Relaxed structures: PtPdNi2Ge4

In PtPdNi2Ge4, every Ni atom was replaced by Ti or Co. Each began in the structure of PtPdNi2Ge4, and the atoms and the lattice relaxed within its symmetry.

PtPdCo2Ge4 (Pm), relaxed in PBE (VASP):
{"group": "Pm", "cell": {"a": 5.467, "b": 3.568, "c": 6.164, "beta": 90.04}, "sites": [["Co", "1a", 0.0031, 0, 0.8034], ["Co", "1b", 0.4973, 0.5, 0.2974], ["Ge", "1a", 0.1969, 0, 0.4197], ["Ge", "1a", 0.6776, 0, 0.0845], ["Ge", "1b", 0.2996, 0.5, 0.9151], ["Ge", "1b", 0.8235, 0.5, 0.5881], ["Pd", "1a", 0.5105, 0, 0.694], ["Pt", "1b", 0.9916, 0.5, 0.1979]]}

PtPdCo2Ge4 (Pm), relaxed in r2SCAN (GPAW):
{"group": "Pm", "cell": {"a": 5.418, "b": 3.523, "c": 6.122, "beta": 90.06}, "sites": [["Co", "1a", 0.0027, 0, 0.8015], ["Co", "1b", 0.4979, 0.5, 0.2954], ["Ge", "1a", 0.1946, 0, 0.4227], ["Ge", "1a", 0.6778, 0, 0.0827], ["Ge", "1b", 0.302, 0.5, 0.9184], ["Ge", "1b", 0.8232, 0.5, 0.5865], ["Pd", "1a", 0.5089, 0, 0.6944], ["Pt", "1b", 0.9928, 0.5, 0.1985]]}

PtPdTi2Ge4 (Pm), held on the lattice of PtPdNi2Ge4, relaxed in PBE (VASP):
{"group": "Pm", "cell": {"a": 5.608, "b": 3.608, "c": 6.066, "beta": 90.05}, "sites": [["Ge", "1a", 0.1515, 0, 0.4206], ["Ge", "1a", 0.6657, 0, 0.0802], ["Ge", "1b", 0.3485, 0.5, 0.9183], ["Ge", "1b", 0.8336, 0.5, 0.5813], ["Pd", "1a", 0.5161, 0, 0.6744], ["Pt", "1b", 0.9841, 0.5, 0.175], ["Ti", "1a", 0.0291, 0, 0.8262], ["Ti", "1b", 0.4714, 0.5, 0.324]]}
